Relaxed structures from a DFT study of interstitial B in Bi2Te3 (R-3m)

They can include metastable forms and reference structures, such as a clean host or a free molecule. Learned potentials proposed many of the starting structures, and made any amorphous part.

A periodic cell (BBi20Te30, charge +3), relaxed in r2SCAN+rVV10:
51
Lattice="-10.9873 3.8061 0 -2.1975 6.3435 -10.4599 -2.1975 -8.8809 -10.4599" pbc="T T T"
Te -4.396 -2.529 -20.882
Bi -13.14 -0.035 -18.85
Bi -8.771 0.022 -18.825
Te -10.975 -1.296 -17.09
Te -6.589 -1.313 -17.101
Te -13.225 2.476 -17.141
Te -13.128 -2.465 -14.294
Te -8.775 -2.502 -14.319
Te -4.37 -2.477 -14.281
Te -10.97 1.315 -14.303
Te -6.612 1.282 -14.272
Te -13.178 5.099 -14.336
Bi -6.598 -3.766 -12.55
Bi -8.827 -0.031 -12.58
Bi -11.038 3.829 -12.619
Bi -10.949 -3.792 -12.531
Bi -4.42 -0.01 -12.504
Bi -13.168 0.067 -12.538
Bi -6.724 3.725 -12.531
Bi -13.051 7.488 -12.534
Te -8.775 -5.083 -10.468
Te -4.41 -5.057 -10.484
Te -11.005 -1.295 -10.461
Te -6.599 -1.262 -10.461
Te -13.186 2.544 -10.492
Te -4.389 2.568 -10.466
Te -10.96 6.337 -10.483
Te -8.834 2.523 -10.389
Te -6.577 6.342 -10.406
Bi -2.201 -6.596 -8.555
Bi -6.742 1.338 -8.574
Bi -4.464 -2.536 -8.482
Bi -11.039 1.158 -8.454
Bi -2.193 1.321 -8.508
Bi -8.613 5.211 -8.488
Bi -8.809 -2.566 -8.398
Bi -4.384 5.029 -8.342
Te -6.611 -3.818 -6.651
Te -8.808 -0.028 -6.7
Te -2.188 3.747 -6.652
Te -6.638 3.758 -6.687
Te -4.152 -0.185 -6.578
Te -11.269 3.61 -6.584
Te -2.274 -3.514 -6.476
B -2.221 -1.3 -5.89
Te -6.57 -1.218 -3.823
Te -8.757 2.57 -3.811
Te -4.358 2.62 -3.846
Te -2.189 -1.235 -3.6
Bi -6.542 1.325 -2.069
Bi -2.145 1.518 -2.064

A periodic cell (BBi20Te30, charge +1), relaxed in r2SCAN+rVV10:
51
Lattice="-10.9873 3.8061 0 -2.1975 6.3435 -10.4599 -2.1975 -8.8809 -10.4599" pbc="T T T"
Bi -8.784 -0.045 -18.951
Bi -13.19 -0.04 -18.939
Bi -4.434 -0.046 -17.547
Te -11.006 -1.327 -17.232
Te -6.975 -1.615 -17.094
Te -12.859 2.267 -17.028
Te -13.123 -2.503 -14.319
Te -4.326 -2.539 -14.308
Te -6.568 1.229 -14.278
Te -13.154 5.127 -14.327
Te -8.801 -2.6 -14.202
Te -10.862 1.257 -14.239
Bi -13.2 7.598 -12.659
Bi -6.585 -3.824 -12.602
Bi -13.125 0.01 -12.577
Bi -6.582 3.821 -12.577
Bi -11.011 -3.846 -12.524
Bi -8.716 0.005 -12.532
Bi -4.358 -0.022 -12.514
Bi -10.941 3.813 -12.545
Te -8.764 2.524 -10.562
Te -4.38 2.49 -10.566
Te -6.579 6.332 -10.577
Te -11.011 6.361 -10.566
Te -8.767 -5.105 -10.52
Te -6.541 -1.337 -10.511
Te -13.14 2.53 -10.512
Te -2.258 -8.557 -10.287
Te -4.069 -5.229 -10.303
Te -11.279 -1.477 -10.251
B -2.214 -6.385 -9.534
Bi -6.608 1.197 -8.488
Bi -2.195 1.261 -8.481
Bi -4.466 4.962 -8.485
Bi -8.78 5.076 -8.511
Bi -8.749 -2.616 -8.443
Bi -4.33 -2.516 -8.429
Bi -10.96 1.318 -8.407
Te -6.66 3.699 -6.771
Te -6.53 -3.888 -6.724
Te -8.787 -0.067 -6.712
Te -4.422 -0.014 -6.723
Te -10.952 3.843 -6.735
Te -2.235 3.755 -6.724
Te -2.151 -3.4 -6.532
Te -6.563 -1.253 -3.879
Te -2.181 -1.157 -3.868
Te -8.782 2.572 -3.865
Te -4.365 2.567 -3.885
Bi -6.59 1.256 -2.137
Bi -2.194 1.296 -2.141

A periodic cell (BBi20Te30, charge -1), relaxed in r2SCAN+rVV10:
51
Lattice="-10.9873 3.8061 0 -2.1975 6.3435 -10.4599 -2.1975 -8.8809 -10.4599" pbc="T T T"
Te -4.379 -2.477 -20.822
Bi -8.82 -0.023 -18.893
Bi -13.267 -0.122 -18.766
Te -13.241 2.548 -17.161
Te -6.576 -1.232 -17.134
Te -11.002 -1.305 -17.045
Te -8.773 -2.492 -14.344
Te -4.444 -2.475 -14.345
Te -11.051 1.364 -14.343
Te -6.623 1.427 -14.324
Te -8.79 5.091 -14.258
Te -13.216 5.17 -14.324
Te -13.21 -2.489 -14.241
Bi -10.987 -3.818 -12.572
Bi -13.251 0.041 -12.614
Bi -8.833 0.04 -12.635
Bi -4.456 0.027 -12.603
Bi -11.022 3.842 -12.571
Bi -6.64 -3.811 -12.54
Bi -6.537 3.826 -12.486
Bi -13.105 7.553 -12.514
Te -11.024 -1.454 -10.74
Te -2.332 -1.285 -10.655
Te -6.687 -1.194 -10.556
Te -8.81 -5.098 -10.476
Te -4.382 2.546 -10.486
Te -8.816 2.625 -10.549
Te -4.436 -5.002 -10.44
Te -11 6.287 -10.396
Te -6.604 6.291 -10.326
Bi -10.932 1.158 -8.796
Bi -2.187 -6.433 -8.523
Bi -8.852 -2.548 -8.495
Bi -4.527 -2.499 -8.475
Bi -6.629 1.306 -8.483
Bi -4.359 4.996 -8.296
Bi -2.152 0.66 -8.223
Bi -8.845 5.024 -8.199
B -12.077 2.53 -7.298
Te -8.901 0.019 -6.811
Te -6.683 -3.809 -6.712
Te -2.168 -3.207 -6.665
Te -4.623 -0.024 -6.656
Te -6.58 3.722 -6.596
Te -2.234 3.742 -6.592
Te -10.894 3.899 -5.997
Te -8.683 2.378 -3.819
Te -4.382 2.543 -3.75
Te -2.118 -1.11 -3.678
Bi -6.626 1.184 -1.964
Bi -2.234 1.323 -1.94

A periodic cell (BBi20Te30, charge -1, atomic moments summing to 1.4 μB), relaxed in r2SCAN+rVV10:
51
Lattice="-10.9873 3.8061 0 -2.1975 6.3435 -10.4599 -2.1975 -8.8809 -10.4599" pbc="T T T"
Te -15.353 1.261 -20.838
Bi -8.776 -0.039 -18.882
Bi -13.23 -0.128 -18.819
Te -6.571 -1.324 -17.13
Te -13.239 2.471 -17.148
Te -10.968 -1.306 -17.049
Te -11.051 1.321 -14.353
Te -6.644 1.388 -14.366
Te -8.773 -2.532 -14.299
Te -4.44 -2.537 -14.349
Te -13.242 5.189 -14.328
Te -13.187 -2.532 -14.218
Bi -4.459 0.065 -12.659
Bi -13.248 0.01 -12.607
Bi -8.867 0.028 -12.607
Bi -6.585 3.81 -12.572
Bi -11.068 3.859 -12.637
Bi -10.967 -3.835 -12.509
Bi -6.608 -3.816 -12.526
Bi -13.132 7.651 -12.367
Te -2.344 -1.284 -10.676
Te -11.035 -1.409 -10.639
Te -4.458 2.515 -10.554
Te -8.816 2.63 -10.595
Te -8.793 -5.135 -10.45
Te -6.696 -1.22 -10.545
Te -4.409 -5.03 -10.425
Te -10.985 6.229 -10.398
Te -6.58 6.259 -10.321
Bi -10.996 1.294 -8.807
Bi -8.869 -2.565 -8.488
Bi -4.528 -2.491 -8.5
Bi -6.708 1.286 -8.482
Bi -2.249 0.843 -8.415
Bi -2.212 -6.339 -8.332
Bi -4.341 4.946 -8.337
Bi -8.811 5.04 -8.186
B -12.075 2.769 -7.276
Te -8.971 0.021 -6.826
Te -6.666 -3.82 -6.714
Te -4.628 -0.006 -6.72
Te -2.131 -2.989 -6.645
Te -2.187 3.563 -6.643
Te -6.565 3.706 -6.592
Te -10.774 3.887 -5.942
Te -6.633 -1.224 -3.871
Te -2.102 -1.13 -3.663
Te -8.677 2.405 -3.747
Te -4.362 2.509 -3.732
Bi -6.577 1.171 -1.977
Bi -2.207 1.287 -1.903

A periodic cell (BBi20Te30, charge -3), relaxed in r2SCAN+rVV10:
51
Lattice="-10.9873 3.8061 0 -2.1975 6.3435 -10.4599 -2.1975 -8.8809 -10.4599" pbc="T T T"
Bi -13.283 0.239 -19.119
Bi -8.774 -0.124 -18.744
Te -6.433 -1.418 -17.201
Te -10.878 -1.408 -17.025
Te -13.058 2.433 -17.041
Te -8.731 2.43 -17.046
Te -13.193 4.851 -14.475
Te -4.286 -2.617 -14.273
Te -6.521 1.312 -14.309
Te -8.657 -2.5 -14.218
Te -10.921 1.198 -14.239
Te -13.113 -2.598 -14.069
Bi -13.357 7.478 -12.799
Bi -6.581 -3.829 -12.579
Bi -4.39 -0.064 -12.564
Bi -11.041 3.773 -12.579
Bi -6.7 3.815 -12.56
Bi -8.708 -0.066 -12.54
Bi -13.179 -0.063 -12.443
Bi -11.066 -3.801 -11.9
Te -3.068 5.839 -10.81
Te -11.174 6.4 -10.632
Te -6.534 -1.368 -10.462
Te -4.584 2.399 -10.523
Te -8.864 2.583 -10.531
Te -6.805 6.371 -10.512
Te -4.297 -5.201 -10.408
Te -8.589 -5.117 -10.418
Te -2.201 -1.285 -10.449
Te -10.822 -1.086 -10.366
B -12.314 -4.579 -10.026
Bi -1.996 -6.604 -8.606
Bi -6.733 1.189 -8.512
Bi -2.306 1.306 -8.496
Bi -4.328 -2.658 -8.378
Bi -8.942 5.143 -8.435
Bi -8.731 -2.57 -8.294
Bi -11.068 1.317 -8.268
Bi -4.674 4.954 -8.35
Te -4.515 -0.02 -6.756
Te -2.291 3.842 -6.835
Te -6.955 3.641 -6.704
Te -2.182 -3.765 -6.578
Te -8.849 -0.062 -6.589
Te -11.162 3.951 -6.644
Te -2.377 -1.192 -4.007
Te -4.635 2.674 -4
Te -6.662 -1.203 -3.863
Te -8.995 2.725 -3.646
Bi -2.414 1.29 -2.274
Bi -6.738 1.327 -2.132

A periodic cell (BBi20Te30, charge -2, atomic moments summing to 0.7 μB), relaxed in r2SCAN+rVV10:
51
Lattice="-10.9873 3.8061 0 -2.1975 6.3435 -10.4599 -2.1975 -8.8809 -10.4599" pbc="T T T"
Bi -8.799 0.225 -18.99
Bi -13.2 0.018 -18.918
Te -11.006 -1.231 -17.193
Te -6.652 -1.22 -17.226
Te -13.145 2.524 -17.213
Te -8.814 2.574 -16.003
Te -4.383 -2.462 -14.375
Te -13.224 -2.449 -14.357
Te -8.8 -2.449 -14.371
Te -13.097 5.105 -14.309
Te -6.457 1.247 -14.223
Te -11.084 1.283 -14.235
Bi -6.595 -3.775 -12.664
Bi -11.009 -3.734 -12.602
Bi -13.172 7.631 -12.592
Bi -13.242 -0.01 -12.543
Bi -8.777 0.013 -12.539
Bi -4.297 0 -12.544
Bi -10.976 3.845 -12.458
Bi -6.56 3.873 -12.473
Te -4.457 -5.188 -10.606
Te -8.838 -5.015 -10.602
Te -11.04 -1.243 -10.601
Te -6.558 -1.233 -10.592
Te -8.764 2.528 -10.467
Te -4.351 2.522 -10.474
Te -6.609 6.331 -10.538
Te -10.991 6.367 -10.492
Te -13.057 2.538 -10.441
Bi -8.56 -2.684 -8.55
Bi -2.166 -6.35 -8.461
Bi -4.632 -2.712 -8.475
Bi -4.412 5.115 -8.473
Bi -10.972 1.214 -8.381
Bi -6.589 1.219 -8.404
Bi -2.221 1.179 -8.446
Bi -8.775 5.113 -8.446
B -6.639 -3.864 -7.679
Te -2.263 -3.892 -6.703
Te -4.437 -0.158 -6.709
Te -8.717 -0.146 -6.685
Te -10.977 3.741 -6.669
Te -6.601 3.781 -6.706
Te -2.234 3.79 -6.744
Te -2.177 -1.285 -3.902
Te -8.769 2.587 -3.878
Te -4.403 2.58 -3.913
Te -6.538 -1.125 -3.769
Bi -2.224 1.26 -2.162
Bi -6.593 1.338 -2.09
Te -11.004 3.817 -0.1

A periodic cell (BBi20Te30, atomic moments summing to 0.7 μB), relaxed in r2SCAN+rVV10:
51
Lattice="-10.9873 3.8061 0 -2.1975 6.3435 -10.4599 -2.1975 -8.8809 -10.4599" pbc="T T T"
Te -4.387 -2.513 -20.825
Bi -8.802 -0.018 -18.876
Bi -13.228 -0.135 -18.786
Te -13.248 2.498 -17.161
Te -6.584 -1.285 -17.136
Te -10.983 -1.307 -17.042
Te -11.043 1.354 -14.351
Te -8.766 -2.498 -14.329
Te -4.441 -2.501 -14.344
Te -6.616 1.406 -14.332
Te -13.223 5.161 -14.336
Te -13.204 -2.486 -14.236
Bi -10.964 -3.811 -12.558
Bi -13.24 0.029 -12.605
Bi -8.839 0.042 -12.633
Bi -4.47 0.017 -12.619
Bi -11.018 3.839 -12.593
Bi -6.629 -3.81 -12.529
Bi -6.566 3.827 -12.514
Bi -13.133 7.53 -12.504
Te -11.019 -1.415 -10.68
Te -2.322 -1.277 -10.645
Te -8.814 2.63 -10.559
Te -8.81 -5.101 -10.467
Te -6.686 -1.204 -10.545
Te -4.402 2.533 -10.492
Te -4.425 -5.002 -10.428
Te -10.998 6.276 -10.399
Te -6.609 6.286 -10.332
Bi -10.96 1.227 -8.802
Bi -2.207 -6.504 -8.548
Bi -8.854 -2.567 -8.478
Bi -4.524 -2.482 -8.477
Bi -6.666 1.287 -8.466
Bi -2.193 0.789 -8.348
Bi -4.378 4.946 -8.308
Bi -8.83 5.038 -8.209
B -12.078 2.635 -7.254
Te -8.93 0.015 -6.81
Te -6.663 -3.808 -6.7
Te -4.604 -0.007 -6.684
Te -2.149 -3.108 -6.639
Te -2.214 3.622 -6.625
Te -6.595 3.716 -6.586
Te -10.855 3.888 -5.955
Te -6.6 -1.218 -3.827
Te -8.7 2.422 -3.789
Te -4.381 2.538 -3.751
Te -2.123 -1.111 -3.653
Bi -6.594 1.196 -1.968
Bi -2.235 1.33 -1.931

A periodic cell (BBi20Te30, charge +2, atomic moments summing to 0.6 μB), relaxed in r2SCAN+rVV10:
51
Lattice="-10.9873 3.8061 0 -2.1975 6.3435 -10.4599 -2.1975 -8.8809 -10.4599" pbc="T T T"
Bi -13.167 -0.013 -18.889
Bi -8.772 0.015 -18.86
Te -13.221 2.485 -17.157
Te -10.993 -1.3 -17.126
Te -6.597 -1.314 -17.123
Te -13.136 -2.461 -14.311
Te -8.781 -2.5 -14.329
Te -4.364 -2.478 -14.317
Te -10.964 1.31 -14.335
Te -6.613 1.281 -14.312
Te -13.178 5.145 -14.325
Bi -10.965 -3.803 -12.561
Bi -6.599 -3.767 -12.581
Bi -8.823 -0.027 -12.584
Bi -4.408 0.005 -12.551
Bi -13.162 0.06 -12.581
Bi -6.714 3.715 -12.575
Bi -11.036 3.829 -12.644
Bi -13.055 7.572 -12.494
Te -2.203 -8.834 -10.451
Te -8.781 -5.091 -10.507
Te -4.412 -5.067 -10.512
Te -11.006 -1.314 -10.512
Te -6.602 -1.259 -10.492
Te -13.192 2.537 -10.526
Te -4.394 2.561 -10.496
Te -10.951 6.332 -10.502
Te -8.823 2.515 -10.422
Te -6.59 6.342 -10.431
Bi -6.702 1.319 -8.553
Bi -4.441 -2.566 -8.498
Bi -11.036 1.146 -8.489
Bi -2.198 1.306 -8.531
Bi -8.631 5.184 -8.488
Bi -2.205 -6.454 -8.447
Bi -8.807 -2.564 -8.437
Bi -4.371 5.046 -8.398
Te -6.618 -3.827 -6.679
Te -8.819 -0.043 -6.727
Te -2.196 3.745 -6.691
Te -6.615 3.765 -6.706
Te -2.272 -3.55 -6.557
Te -4.16 -0.186 -6.622
Te -11.28 3.594 -6.619
B -2.238 -1.332 -5.906
Te -6.573 -1.233 -3.863
Te -8.744 2.554 -3.851
Te -4.338 2.615 -3.851
Te -2.19 -1.228 -3.629
Bi -6.544 1.313 -2.12
Bi -2.123 1.487 -2.04

A periodic cell (BBi20Te30, charge -1), relaxed in r2SCAN+rVV10:
51
Lattice="-10.9873 3.8061 0 -2.1975 6.3435 -10.4599 -2.1975 -8.8809 -10.4599" pbc="T T T"
Te -4.383 -2.511 -20.831
Bi -8.807 -0.052 -18.878
Bi -13.172 0.065 -18.744
Te -6.617 -1.265 -17.062
Te -10.978 -1.263 -17.021
Te -13.205 2.589 -17.032
Te -4.415 -2.446 -14.258
Te -13.156 -2.465 -14.198
Te -8.784 -2.468 -14.226
Te -10.932 1.472 -14.244
Te -6.646 1.455 -14.237
Te -13.129 5.208 -14.244
B -8.632 5.244 -13.273
Bi -10.981 -3.788 -12.456
Bi -6.616 -3.792 -12.485
Bi -13.169 0.115 -12.505
Bi -8.787 0.089 -12.524
Bi -4.412 0.095 -12.548
Bi -10.792 4.016 -12.517
Bi -13.23 7.673 -12.467
Bi -6.768 3.96 -12.348
Te -4.38 -5.05 -10.456
Te -11.028 -1.204 -10.459
Te -6.61 -1.215 -10.464
Te -2.243 -1.176 -10.522
Te -8.8 -5.018 -10.373
Te -8.826 2.564 -10.365
Te -4.347 2.537 -10.309
Te -6.546 6.317 -10.334
Te -10.966 6.436 -10.305
Bi -8.826 -2.553 -8.479
Bi -4.394 -2.541 -8.494
Bi -2.209 -6.322 -8.352
Bi -11.071 1.314 -8.356
Bi -6.64 1.309 -8.394
Bi -2.125 1.324 -8.416
Bi -4.378 5.053 -8.315
Bi -8.782 5.073 -8.248
Te -6.623 -3.927 -6.779
Te -4.376 -0.016 -6.659
Te -8.918 0.057 -6.698
Te -2.272 -3.792 -6.626
Te -2.174 3.747 -6.573
Te -10.989 3.779 -6.54
Te -6.586 3.759 -6.547
Te -6.491 -1.354 -4.911
Te -2.236 -1.207 -3.719
Te -8.749 2.529 -3.702
Te -4.404 2.537 -3.713
Bi -2.189 1.291 -2.009
Bi -6.605 1.111 -1.939

A periodic cell (BBi20Te30, charge -1), relaxed in r2SCAN+rVV10:
51
Lattice="-10.9873 3.8061 0 -2.1975 6.3435 -10.4599 -2.1975 -8.8809 -10.4599" pbc="T T T"
Te -15.358 1.297 -20.874
Bi -8.811 -0.019 -18.811
Bi -13.148 0.068 -18.705
Te -6.648 -1.367 -17.102
Te -11.016 -1.294 -17.054
Te -13.337 2.822 -16.818
B -14.198 4.538 -15.535
Te -4.445 -2.769 -14.393
Te -6.831 1.405 -14.397
Te -12.57 5.574 -14.405
Te -13.157 -2.507 -14.229
Te -8.76 -2.494 -14.24
Te -11.044 1.381 -14.204
Te -8.724 5.08 -14.159
Bi -4.337 0.07 -13.494
Bi -10.95 -3.754 -12.491
Bi -6.615 -3.829 -12.474
Bi -13.215 0.042 -12.464
Bi -8.864 0.047 -12.536
Bi -6.551 3.832 -12.476
Bi -10.988 3.91 -12.341
Bi -13.123 7.765 -12.323
Te -4.295 2.492 -10.489
Te -8.817 -5.105 -10.425
Te -4.417 -5.081 -10.41
Te -11.048 -1.252 -10.444
Te -6.577 -1.313 -10.417
Te -2.244 -1.287 -10.447
Te -8.81 2.534 -10.413
Te -6.583 6.3 -10.418
Te -10.974 6.412 -10.36
Bi -4.359 4.933 -8.475
Bi -2.258 -6.437 -8.352
Bi -8.826 -2.496 -8.438
Bi -4.507 -2.498 -8.435
Bi -2.174 1.23 -8.403
Bi -11.03 1.255 -8.433
Bi -6.525 1.301 -8.45
Bi -8.794 5.064 -8.336
Te -8.692 0.043 -6.797
Te -6.704 -3.817 -6.68
Te -4.418 -0.035 -6.651
Te -2.186 3.723 -6.651
Te -6.576 3.757 -6.651
Te -11.003 3.724 -6.622
Te -2.114 -4.024 -6.439
Te -4.387 2.535 -3.758
Te -2.137 -1.23 -3.739
Te -8.715 2.643 -3.722
Bi -6.575 1.298 -1.973
Bi -2.18 1.295 -2.017

A periodic cell (BBi20Te30, charge -1, atomic moments summing to 1.4 μB), relaxed in r2SCAN+rVV10:
51
Lattice="-10.9873 3.8061 0 -2.1975 6.3435 -10.4599 -2.1975 -8.8809 -10.4599" pbc="T T T"
Te -4.377 -2.501 -20.84
Bi -8.781 -0.066 -18.847
Bi -13.164 0.059 -18.765
Te -8.838 2.393 -17.165
Te -10.989 -1.277 -17.029
Te -6.604 -1.285 -17.048
Te -13.2 2.583 -17.032
Te -13.137 -2.474 -14.191
Te -8.774 -2.472 -14.221
Te -4.384 -2.444 -14.235
Te -10.945 1.436 -14.199
Te -6.631 1.421 -14.235
Te -13.107 5.2 -14.212
B -8.781 5.159 -13.265
Bi -10.963 -3.803 -12.452
Bi -6.601 -3.791 -12.479
Bi -13.162 0.1 -12.481
Bi -8.788 0.068 -12.51
Bi -4.401 0.098 -12.529
Bi -13.214 7.678 -12.478
Bi -10.803 4.001 -12.426
Bi -6.792 3.982 -12.427
Te -6.603 -1.226 -10.453
Te -4.396 -5.053 -10.422
Te -8.767 -5.026 -10.383
Te -11.009 -1.224 -10.431
Te -2.305 -1.242 -10.441
Te -8.817 2.549 -10.357
Te -4.364 2.569 -10.37
Te -6.553 6.332 -10.365
Te -10.942 6.499 -10.36
Bi -4.397 -2.541 -8.453
Bi -8.814 -2.567 -8.448
Bi -11.081 1.334 -8.393
Bi -6.593 1.31 -8.403
Bi -2.153 1.337 -8.414
Bi -2.202 -6.317 -8.342
Bi -8.796 5.089 -8.293
Bi -4.37 5.065 -8.328
Te -8.91 0.072 -6.709
Te -4.303 0.055 -6.717
Te -2.265 -3.797 -6.612
Te -11.014 3.795 -6.58
Te -6.593 3.779 -6.581
Te -2.179 3.781 -6.59
Te -6.63 -1.312 -4.917
Te -2.243 -1.189 -3.743
Te -8.733 2.55 -3.72
Te -4.376 2.549 -3.741
Bi -6.57 1.101 -1.968
Bi -2.178 1.302 -2.018

A periodic cell (BBi20Te30, charge -2, atomic moments summing to 0.7 μB), relaxed in r2SCAN+rVV10:
51
Lattice="-10.9873 3.8061 0 -2.1975 6.3435 -10.4599 -2.1975 -8.8809 -10.4599" pbc="T T T"
Bi -13.091 -0.312 -18.821
Bi -8.78 -0.064 -18.809
Te -6.582 -1.347 -17.086
Te -8.802 2.452 -17.126
Te -13.163 2.615 -16.977
Te -10.923 -1.346 -16.924
Te -10.971 1.105 -14.402
Te -13.242 5.131 -14.423
Te -6.588 1.302 -14.26
Te -13.152 -2.544 -14.201
Te -8.707 -2.536 -14.204
Te -4.336 -2.474 -14.226
Bi -13.337 7.681 -12.754
Bi -11.029 3.703 -12.727
Bi -10.952 -3.851 -12.478
Bi -13.146 -0.002 -12.509
Bi -8.796 0.004 -12.513
Bi -4.394 0.03 -12.52
Bi -6.642 3.829 -12.507
Bi -6.531 -3.817 -12.439
Te -10.999 6.362 -11.281
Te -8.749 -5.17 -10.483
Te -6.597 -1.249 -10.496
Te -13.166 2.603 -10.469
Te -8.886 2.603 -10.503
Te -4.326 2.585 -10.499
Te -4.358 -5.133 -10.425
Te -10.978 -1.293 -10.437
Te -6.667 6.301 -10.435
Te -13.099 10.055 -10.438
B -10.953 6.295 -9.138
Bi -4.41 -2.485 -8.418
Bi -11.022 1.251 -8.42
Bi -6.582 1.309 -8.421
Bi -4.376 5.008 -8.384
Bi -2.13 -6.439 -8.336
Bi -8.843 -2.596 -8.334
Bi -1.932 1.358 -8.341
Bi -9.022 5.128 -8.305
Te -2.264 -3.851 -6.688
Te -4.562 -0.088 -6.696
Te -8.807 -0.012 -6.705
Te -6.459 3.679 -6.582
Te -2.193 3.855 -6.558
Te -11.045 3.642 -6.488
Te -6.576 -1.284 -3.897
Te -2.383 -1.136 -3.9
Te -8.71 2.629 -3.905
Te -4.138 2.648 -3.81
Bi -6.436 1.35 -2.234
Bi -2.171 1.261 -1.933

A periodic cell (BBi20Te30, charge -2, atomic moments summing to 0.7 μB), relaxed in r2SCAN+rVV10:
51
Lattice="-10.9873 3.8061 0 -2.1975 6.3435 -10.4599 -2.1975 -8.8809 -10.4599" pbc="T T T"
Bi -13.245 -0.042 -18.915
Bi -8.829 0.053 -18.917
Te -11.036 -1.273 -17.166
Te -6.695 -1.139 -17.075
Te -13.474 2.398 -17.095
Te -8.873 -2.461 -14.419
Te -11.128 1.431 -14.403
Te -13.177 -2.444 -14.279
Te -13.019 5.142 -14.209
Te -8.636 5.058 -14.243
Te -4.512 -2.336 -14.079
Te -6.447 1.25 -14.056
Bi -6.677 -3.908 -12.747
Bi -8.918 0.057 -12.712
Bi -11.018 -3.768 -12.523
Bi -13.254 0.077 -12.547
Bi -10.918 3.834 -12.536
Bi -13.058 7.586 -12.526
Bi -6.528 3.787 -12.43
Bi -4.393 0.054 -11.889
Te -7.375 -1.731 -10.719
Te -4.494 -4.973 -10.552
Te -2.203 -8.815 -10.489
Te -8.897 -5.17 -10.472
Te -11.108 -1.219 -10.467
Te -8.639 2.438 -10.394
Te -12.947 2.526 -10.383
Te -4.194 2.737 -10.363
Te -10.881 6.294 -10.436
Te -6.539 6.363 -10.42
B -5.631 -0.73 -9.97
Bi -4.437 -2.264 -8.519
Bi -6.342 1.046 -8.509
Bi -2.276 -6.276 -8.416
Bi -8.681 4.997 -8.356
Bi -9 -2.649 -8.282
Bi -10.902 1.181 -8.277
Bi -2.074 1.279 -8.287
Bi -4.411 5.152 -8.249
Te -6.619 -3.759 -6.749
Te -8.603 -0.115 -6.68
Te -2.07 -3.902 -6.574
Te -10.883 3.74 -6.57
Te -6.531 3.836 -6.572
Te -2.197 3.782 -6.57
Te -4.228 -0.022 -6.52
Te -4.337 2.398 -3.951
Te -2.085 -1.274 -3.751
Te -8.666 2.618 -3.821
Bi -6.535 1.254 -2.067
Bi -2.17 1.28 -2.056

A periodic cell (BBi20Te30, charge -3), relaxed in r2SCAN+rVV10:
51
Lattice="-10.9873 3.8061 0 -2.1975 6.3435 -10.4599 -2.1975 -8.8809 -10.4599" pbc="T T T"
Bi -8.837 0.025 -18.956
Bi -13.204 0.012 -18.889
Te -11.031 -1.341 -17.17
Te -6.667 -1.25 -17.186
Te -13.219 2.556 -17.188
Te -9.066 2.435 -17.145
Te -4.445 -2.465 -14.469
Te -13.194 -2.618 -14.405
Te -11.008 1.156 -14.394
Te -6.755 1.441 -14.409
Te -13.102 5.21 -14.421
Te -8.778 -2.465 -14.316
Bi -11.039 -3.714 -12.597
Bi -6.579 -3.734 -12.58
Bi -4.126 -0.122 -12.581
Bi -8.783 0.078 -12.594
Bi -11.248 3.619 -12.556
Bi -6.602 3.771 -12.552
Bi -13.24 0.308 -12.535
Bi -13.143 7.593 -12.516
B -13.192 2.571 -11.775
Te -13.178 -5.041 -10.493
Te -8.814 -5.004 -10.514
Te -11.07 -1.151 -10.511
Te -6.514 -1.219 -10.483
Te -10.989 6.271 -10.475
Te -4.433 -4.963 -10.435
Te -8.839 2.479 -10.429
Te -4.291 2.494 -10.408
Te -6.569 6.327 -10.436
Te -2.204 -1.276 -9.611
Bi -8.805 -2.519 -8.537
Bi -2.228 -6.281 -8.448
Bi -6.552 1.241 -8.404
Bi -8.78 5.044 -8.422
Bi -4.378 5.074 -8.433
Bi -4.547 -2.581 -8.214
Bi -10.862 1.222 -8.199
Bi -2.167 1.394 -8.214
Te -6.584 3.781 -6.673
Te -8.583 -0.138 -6.559
Te -4.385 0.057 -6.551
Te -2.281 -3.893 -6.542
Te -10.913 3.764 -6.524
Te -2.198 3.994 -6.541
Te -2.151 -1.249 -3.773
Te -6.384 -1.144 -3.793
Te -8.711 2.583 -3.78
Te -4.365 2.648 -3.796
Bi -6.569 1.196 -2.057
Bi -2.132 1.331 -2.135

A periodic cell (BBi20Te30, atomic moments summing to 0.7 μB), relaxed in r2SCAN+rVV10:
51
Lattice="-10.9873 3.8061 0 -2.1975 6.3435 -10.4599 -2.1975 -8.8809 -10.4599" pbc="T T T"
Te -4.38 -2.511 -20.839
Bi -8.792 -0.067 -18.852
Bi -13.168 0.069 -18.747
Te -8.816 2.422 -17.195
Te -6.608 -1.275 -17.051
Te -10.983 -1.27 -17.024
Te -13.206 2.583 -17.034
Te -13.147 -2.471 -14.204
Te -8.777 -2.475 -14.223
Te -4.401 -2.448 -14.238
Te -10.943 1.443 -14.219
Te -6.628 1.422 -14.235
Te -13.124 5.192 -14.228
B -8.672 5.223 -13.277
Bi -10.97 -3.792 -12.453
Bi -6.608 -3.783 -12.478
Bi -13.179 0.082 -12.499
Bi -8.791 0.06 -12.509
Bi -4.415 0.096 -12.532
Bi -10.846 3.979 -12.483
Bi -13.215 7.682 -12.475
Bi -6.741 3.933 -12.389
Te -6.604 -1.224 -10.455
Te -2.236 -1.181 -10.487
Te -8.788 -5.024 -10.364
Te -4.386 -5.049 -10.439
Te -11.014 -1.22 -10.441
Te -8.812 2.56 -10.374
Te -4.37 2.554 -10.35
Te -6.549 6.331 -10.361
Te -10.973 6.442 -10.337
Bi -8.827 -2.55 -8.461
Bi -4.401 -2.553 -8.467
Bi -2.207 -6.326 -8.352
Bi -11.086 1.33 -8.392
Bi -6.626 1.314 -8.4
Bi -2.122 1.343 -8.416
Bi -8.782 5.081 -8.28
Bi -4.37 5.065 -8.314
Te -4.362 0.004 -6.674
Te -8.933 0.073 -6.708
Te -2.261 -3.794 -6.626
Te -10.997 3.79 -6.574
Te -6.594 3.774 -6.57
Te -2.186 3.771 -6.577
Te -6.583 -1.285 -4.898
Te -2.233 -1.196 -3.738
Te -8.736 2.541 -3.709
Te -4.398 2.539 -3.719
Bi -2.178 1.294 -2.012
Bi -6.567 1.142 -1.939
